Crystal record: LiCuH2 (P63/mmc)

This crystal was modelled from LiAgF2 (P4/mmm; itself made from LiF by substitution) by replacing Ag by Cu, then replacing F by H, then relaxing it anew from a structure of space group P63/mmc.

Quantum ESPRESSO relaxed the cell in PBE, with GBRV 1.5 ultrasoft PBE pseudopotentials, cutoffs of 45 Ry for the orbitals and 360 Ry for the density, and Gaussian smearing of 0.1 eV. That geometry also served for r2SCAN+D3(BJ) (VASP). A copy was also relaxed with the machine-learned potential MACE-MPA-0.

Computing times, on virtual CPUs of a shared server
Method | k-points | One run
PBE (Quantum ESPRESSO) | 10×10×3 | 95 s on 1 CPU
r2SCAN+D3(BJ) (VASP) | 10×10×3 | not given
MACE-MPA-0 | n/a | under 1 s on 1 CPU
One run is the wall time to compute the 8-atom cell from scratch, at fixed geometry with those k-points, plus any analysis of its bands, orbitals and charges, which differs between methods.

A machine-learned potential finds that this structure, once disturbed, distorts and gains at least 86 meV per atom.

The crystal is hexagonal (P63/mmc). Its primitive cell in POSCAR format:
LiCuH2
1.0
2.6969 0 0
-1.3485 2.3356 0
0 0 9.3696
Li H Cu
2 4 2
Direct
0 0 0.5
0 0 0
0.6667 0.3333 0.6249
0.3333 0.6667 0.1249
0.3333 0.6667 0.3751
0.6667 0.3333 0.8751
0.3333 0.6667 0.75
0.6667 0.3333 0.25

Li has 6 H at 1.95 Å; Cu has 6 H at 1.95 Å.

Band gap (eV): PBE gives 0.00, r2SCAN+D3(BJ) gives 0.18
Formation energy (eV/atom): PBE gives −0.029, MACE-MPA-0 gives −0.048
Volume per atom (Å³): PBE gives 7.38, MACE-MPA-0 gives 7.59

It has no band gap in PBE.

At 0 K, MACE-MPA-0 finds it unstable, with imaginary vibration at the zone centre (down to 500i cm⁻¹). In PBE another structure, of space group I-42d, lies 158 meV/atom lower.